Relaxed structures: KNaTe

One point defect at a time was put into KNaTe: Te vacancy; K interstitial. The perfect cell has 24 atoms. Its lattice was held, and the atoms relaxed.

A neutral Te vacancy in KNaTe (Pnma), 24-atom cell, relaxed in PBE (GPAW):
23
Lattice="-8.6251 5.1391 0 8.6251 5.1391 0 0 5.1391 -9.37" pbc="T T T"
Na 5.558 11.563 -8.696
Na -2.989 11.563 -8.617
Te 2.345 11.563 -8.357
Te 2.454 6.424 -8.311
K -0.084 8.918 -7.686
K -0.084 14.208 -7.686
K -4.499 8.908 -6.416
K 4.126 9.079 -6.416
Te -1.911 6.424 -5.699
Na 1.119 11.563 -5.355
Na 1.262 6.424 -5.327
Na -1.278 3.731 -4.06
Na -1.278 9.117 -4.06
Te 1.925 3.841 -3.66
Te 1.925 9.006 -3.66
K 4.443 6.424 -2.956
K -4.157 6.424 -2.945
K 0.095 6.424 -1.773
K 0.167 1.285 -1.69
Te -2.379 3.851 -1.003
Te -2.379 8.996 -1.003
Na -5.542 3.853 -0.681
Na 3.084 3.855 -0.681

A neutral K interstitial in KNaTe (Pnma), 24-atom cell, relaxed in PBE (GPAW):
25
Lattice="-8.6251 5.1391 0 8.6251 5.1391 0 0 5.1391 -9.37" pbc="T T T"
Na 5.628 11.436 -8.635
Na -2.997 11.69 -8.635
Te 2.358 6.45 -8.399
Te 2.358 11.537 -8.399
K -0.092 8.993 -7.606
K -0.156 14.133 -7.533
K -4.38 8.993 -7.185
K 4.19 8.993 -6.432
Te -1.956 6.468 -5.607
Te -1.956 11.519 -5.607
Na 1.337 6.386 -5.373
Na 1.337 11.601 -5.373
K -3.75 8.993 -4.155
Na -0.8 8.993 -3.989
Na -1.384 3.854 -3.948
Te 2.088 8.993 -3.728
Te 1.719 3.854 -3.601
K -4.248 6.123 -2.648
K 4.377 6.725 -2.648
K 0.052 1.365 -1.707
K 0.052 6.344 -1.707
Te -2.352 8.993 -1.074
Te -2.437 3.854 -0.828
Na 3.009 3.854 -0.677
Na 2.655 8.993 -0.705
